Relaxed structures: ScB7N8

One point defect at a time was put into ScB7N8: N vacancy (site 4 of 8); N vacancy (site 5 of 8); N vacancy (site 7 of 8). The perfect cell has 48 atoms. Its lattice was held, and the atoms relaxed.

ScB7N8 (Cm), relaxed in rev-vdW-DF2 (VASP):
{"group": "Cm", "cell": {"a": 14.724, "b": 2.571, "c": 8.716, "beta": 113.89}, "sites": [["B", "2a", 0.008, 0, 0.3886], ["B", "2a", 0.0411, 0.5, 0.6652], ["B", "2a", 0.1903, 0, 0.8684], ["B", "2a", 0.2235, 0.5, 0.6533], ["B", "2a", 0.2532, 0.5, 0.1391], ["B", "2a", 0.4948, 0.5, 0.8821], ["B", "2a", 0.495, 0, 0.1314], ["N", "2a", 0.0048, 0.5, 0.3048], ["N", "2a", 0.0088, 0, 0.5581], ["N", "2a", 0.165, 0.5, 0.7689], ["N", "2a", 0.2313, 0, 0.0433], ["N", "2a", 0.2503, 0, 0.6121], ["N", "2a", 0.2938, 0.5, 0.313], ["N", "2a", 0.4903, 0.5, 0.0461], ["N", "2a", 0.4986, 0, 0.8012], ["Sc", "2a", 0.3511, 0, 0.491]]}

A neutral N vacancy (site 4 of 8) in ScB7N8 (Cm), 48-atom cell, spin-polarized, relaxed in rev-vdW-DF2 (VASP):
47
Lattice="0 7.7122 0 7.3537 3.8561 -0.348 3.1487 0 -8.1272" pbc="T T T"
B 10.138 3.864 -7.605
B 10.138 8.99 -7.605
B 7.302 6.427 -7.254
B 2.854 2.571 -7.238
B 7.031 3.828 -7.175
B 7.031 9.026 -7.175
N 9.899 5.136 -6.922
N 9.899 7.717 -6.922
N 9.814 10.283 -6.941
N 7.37 5.127 -6.447
N 7.37 7.727 -6.447
B 6.12 2.571 -5.809
B 8.914 5.151 -5.746
B 8.914 7.703 -5.746
B 9.268 10.283 -5.595
B 6.158 5.156 -5.505
B 6.158 7.697 -5.505
N 5.625 3.829 -5.313
N 5.625 9.025 -5.313
N 5.616 6.427 -5.124
N 9.104 6.427 -4.937
N 9.099 9.005 -4.877
N 9.099 11.561 -4.877
Sc 3.755 1.287 -4.158
Sc 3.755 3.854 -4.158
Sc 4.125 6.427 -3.644
B 8.489 3.863 -3.508
B 8.489 8.99 -3.508
B 1.59 2.571 -3.033
N 8.266 5.119 -2.858
N 8.266 7.734 -2.858
N 8.249 10.283 -2.859
N 3.108 2.571 -2.567
N 4.509 4.9 -2.545
N 4.509 7.953 -2.545
B 7.785 5.136 -1.503
B 7.785 7.718 -1.503
B 7.763 10.283 -1.485
B 3.54 2.571 -1.22
B 4.13 5.075 -1.22
B 4.13 7.779 -1.22
N 7.532 9.002 -0.812
N 7.532 11.564 -0.812
N 0.252 2.571 -0.451
N 4.068 6.427 -0.515
N 3.779 3.824 -0.432
N 3.779 9.029 -0.432

A neutral N vacancy (site 5 of 8) in ScB7N8 (Cm), 48-atom cell, spin-polarized, relaxed in rev-vdW-DF2 (VASP):
47
Lattice="0 7.7122 0 7.3537 3.8561 -0.348 3.1487 0 -8.1272" pbc="T T T"
B 2.848 2.571 -7.254
B 2.891 5.152 -7.267
B 2.891 7.702 -7.267
B 7.264 3.858 -7.25
B 7.256 6.427 -7.244
B 7.264 8.995 -7.25
N 2.567 1.277 -6.594
N 2.567 3.864 -6.594
N 2.586 6.427 -6.589
N 7.377 5.146 -6.46
N 7.377 7.708 -6.46
N 7.394 10.283 -6.466
B 8.923 5.128 -5.753
B 8.923 7.726 -5.753
B 8.918 10.283 -5.743
B 6.209 2.571 -5.422
B 6.208 5.143 -5.405
B 6.208 7.711 -5.405
N 5.684 3.86 -5.069
N 5.684 8.994 -5.069
N 5.693 6.427 -4.991
N 9.104 6.427 -4.912
N 1.774 5.152 -4.561
N 1.774 7.702 -4.561
Sc 3.694 6.427 -4.176
Sc 3.772 1.302 -4.146
Sc 3.772 3.839 -4.146
B 8.525 6.427 -3.523
B 1.722 5.036 -3.01
B 1.722 7.817 -3.01
N 8.317 5.163 -2.852
N 8.317 7.691 -2.852
N 4.243 2.571 -2.67
N 3.156 5.133 -2.565
N 3.156 7.721 -2.565
B 4.01 2.571 -1.306
B 3.636 5.131 -1.223
B 0.609 6.427 -1.21
B 3.636 7.723 -1.223
B 0.507 1.294 -1.148
B 0.507 3.848 -1.148
N 0.239 2.571 -0.465
N 3.918 3.862 -0.514
N 0.336 5.161 -0.481
N 3.829 6.427 -0.501
N 0.336 7.692 -0.481
N 3.918 8.992 -0.514

A neutral N vacancy (site 7 of 8) in ScB7N8 (Cm), 48-atom cell, spin-polarized, relaxed in rev-vdW-DF2 (VASP):
47
Lattice="0 7.7122 0 7.3537 3.8561 -0.348 3.1487 0 -8.1272" pbc="T T T"
B 7.295 3.856 -7.287
B 7.311 6.428 -7.285
B 7.311 8.997 -7.285
B 2.859 7.712 -7.235
B 2.859 2.578 -7.142
B 2.859 5.134 -7.142
N 2.56 1.272 -6.549
N 2.56 3.856 -6.477
N 7.375 5.139 -6.493
N 2.56 6.441 -6.549
N 7.374 7.712 -6.49
N 7.375 10.285 -6.493
B 8.834 5.131 -5.731
B 8.831 7.712 -5.708
B 8.834 10.293 -5.731
B 6.142 2.571 -5.511
B 6.142 5.141 -5.511
B 6.135 7.712 -5.52
N 5.626 3.856 -5.152
N 5.622 6.425 -5.16
N 5.622 8.999 -5.16
N 8.981 3.856 -4.871
N 8.971 6.414 -4.866
N 8.971 9.01 -4.866
Sc 3.748 1.283 -4.12
Sc 3.747 3.856 -4.117
Sc 3.748 6.429 -4.12
B 8.462 3.856 -3.491
B 8.464 6.418 -3.479
B 8.464 9.006 -3.479
N 8.227 5.118 -2.776
N 8.242 7.712 -2.804
N 8.227 10.307 -2.776
N 3.979 2.57 -2.692
N 3.979 5.142 -2.692
N 4.048 7.712 -2.701
B 4.034 2.57 -1.31
B 4.034 5.142 -1.31
B 4.068 7.712 -1.316
B 0.491 3.856 -1.059
B 0.452 1.291 -1.046
B 0.452 6.421 -1.046
N 4.031 3.856 -0.546
N 4.079 6.428 -0.547
N 4.079 8.997 -0.547
N 0.28 2.559 -0.358
N 0.28 5.153 -0.358
